Relaxed structures: TiSnTaS6

Biaxial strain was applied to TiSnTaS6 in the (0001) plane. Positive strain is tensile. The atoms and the rest of the lattice relaxed, so that the only stress is the imposed one.

TiSnTaS6 (R3), relaxed in rVV10:
{"group": "R3", "cell": {"a": 6.306, "c": 17.224}, "sites": [["S", "9b", 0.0044, 0.6412, 0.9172], ["S", "9b", 0.0239, 0.3395, 0.4166], ["Sn", "3a", 0, 0, 0.9954], ["Ta", "3a", 0, 0, 0.3458], ["Ti", "3a", 0, 0, 0.6574]]}

TiSnTaS6 (R3), relaxed in HSE06+D3(BJ):
{"group": "R3", "cell": {"a": 6.108, "c": 16.624}, "sites": [["S", "9b", 0.018, 0.3371, 0.4182], ["S", "9b", 0.0198, 0.6856, 0.2485], ["Sn", "3a", 0, 0, 0.9982], ["Ta", "3a", 0, 0, 0.3364], ["Ti", "3a", 0, 0, 0.6651]]}

TiSnTaS6 (R3), -0.8% biaxial strain in the (0001) plane, relaxed in r2SCAN+D3(BJ):
{"group": "R3", "cell": {"a": 6.14, "c": 17.325}, "sites": [["S", "9b", 0.0017, 0.648, 0.9181], ["S", "9b", 0.0164, 0.3371, 0.4154], ["Sn", "3a", 0, 0, 0.9974], ["Ta", "3a", 0, 0, 0.3392], ["Ti", "3a", 0, 0, 0.663]]}

TiSnTaS6 (R3), -0.8% biaxial strain in the (0001) plane, relaxed in rVV10:
{"group": "R3", "cell": {"a": 6.255, "c": 17.3}, "sites": [["S", "9b", 0.0066, 0.3565, 0.9164], ["S", "9b", 0.0296, 0.692, 0.4164], ["Sn", "3a", 0, 0, 0.0047], ["Ta", "3a", 0, 0, 0.6547], ["Ti", "3a", 0, 0, 0.3419]]}

TiSnTaS6 (R3), -0.8% biaxial strain in the (0001) plane, relaxed in HSE06+D3(BJ):
{"group": "R3", "cell": {"a": 6.058, "c": 16.704}, "sites": [["S", "9b", 0.0014, 0.6484, 0.0851], ["S", "9b", 0.0039, 0.3509, 0.9148], ["Sn", "3a", 0, 0, 0.0016], ["Ta", "3a", 0, 0, 0.6641], ["Ti", "3a", 0, 0, 0.3345]]}

TiSnTaS6 (R3), +0.8% biaxial strain in the (0001) plane, relaxed in r2SCAN+D3(BJ):
{"group": "R3", "cell": {"a": 6.239, "c": 17.179}, "sites": [["S", "9b", 0.0039, 0.3508, 0.9186], ["S", "9b", 0.0221, 0.6859, 0.4145], ["Sn", "3a", 0, 0, 0.0032], ["Ta", "3a", 0, 0, 0.6584], ["Ti", "3a", 0, 0, 0.339]]}

TiSnTaS6 (R3), +0.8% biaxial strain in the (0001) plane, relaxed in rVV10:
{"group": "R3", "cell": {"a": 6.356, "c": 17.147}, "sites": [["S", "9b", 0.0056, 0.3578, 0.917], ["S", "9b", 0.03, 0.6923, 0.4159], ["Sn", "3a", 0, 0, 0.0045], ["Ta", "3a", 0, 0, 0.6537], ["Ti", "3a", 0, 0, 0.3433]]}

TiSnTaS6 (R3), +0.8% biaxial strain in the (0001) plane, relaxed in HSE06+D3(BJ):
{"group": "R3", "cell": {"a": 6.156, "c": 16.554}, "sites": [["S", "9b", 0, 0.6464, 0.0844], ["S", "9b", 0.0041, 0.352, 0.9155], ["Sn", "3a", 0, 0, 0.0022], ["Ta", "3a", 0, 0, 0.6625], ["Ti", "3a", 0, 0, 0.3356]]}

TiSnTaS6 (R3), +1.6% biaxial strain in the (0001) plane, relaxed in r2SCAN+D3(BJ):
{"group": "R3", "cell": {"a": 6.288, "c": 17.11}, "sites": [["S", "9b", 0.0037, 0.3512, 0.9189], ["S", "9b", 0.0227, 0.6861, 0.4142], ["Sn", "3a", 0, 0, 0.0034], ["Ta", "3a", 0, 0, 0.6574], ["Ti", "3a", 0, 0, 0.34]]}

TiSnTaS6 (R3), +1.6% biaxial strain in the (0001) plane, relaxed in rVV10:
{"group": "R3", "cell": {"a": 6.407, "c": 17.07}, "sites": [["S", "9b", 0.0048, 0.3584, 0.9172], ["S", "9b", 0.0301, 0.6927, 0.4156], ["Sn", "3a", 0, 0, 0.0045], ["Ta", "3a", 0, 0, 0.6534], ["Ti", "3a", 0, 0, 0.3438]]}

TiSnTaS6 (R3), +1.6% biaxial strain in the (0001) plane, relaxed in HSE06+D3(BJ):
{"group": "R3", "cell": {"a": 6.205, "c": 16.49}, "sites": [["S", "9b", 0.0041, 0.3522, 0.9158], ["S", "9b", 0.021, 0.6871, 0.4174], ["Sn", "3a", 0, 0, 0.0025], ["Ta", "3a", 0, 0, 0.6615], ["Ti", "3a", 0, 0, 0.3364]]}

TiSnTaS6 (R3), +1.6% biaxial strain in the (0001) plane, other dimensions held, relaxed in r2SCAN+D3(BJ):
{"group": "R3", "cell": {"a": 6.288, "c": 17.251}, "sites": [["S", "9b", 0.0037, 0.3512, 0.9195], ["S", "9b", 0.0229, 0.6862, 0.4136], ["Sn", "3a", 0, 0, 0.0035], ["Ta", "3a", 0, 0, 0.6572], ["Ti", "3a", 0, 0, 0.3401]]}

TiSnTaS6 (R3), +1.6% biaxial strain in the (0001) plane, other dimensions held, relaxed in rVV10:
{"group": "R3", "cell": {"a": 6.407, "c": 17.223}, "sites": [["S", "9b", 0.0049, 0.358, 0.9178], ["S", "9b", 0.0302, 0.6926, 0.4149], ["Sn", "3a", 0, 0, 0.0046], ["Ta", "3a", 0, 0, 0.653], ["Ti", "3a", 0, 0, 0.3441]]}

TiSnTaS6 (R3), +1.6% biaxial strain in the (0001) plane, other dimensions held, relaxed in HSE06+D3(BJ):
{"group": "R3", "cell": {"a": 6.205, "c": 16.629}, "sites": [["S", "9b", 0.0043, 0.3522, 0.9164], ["S", "9b", 0.0212, 0.6871, 0.4168], ["Sn", "3a", 0, 0, 0.0027], ["Ta", "3a", 0, 0, 0.6609], ["Ti", "3a", 0, 0, 0.3368]]}
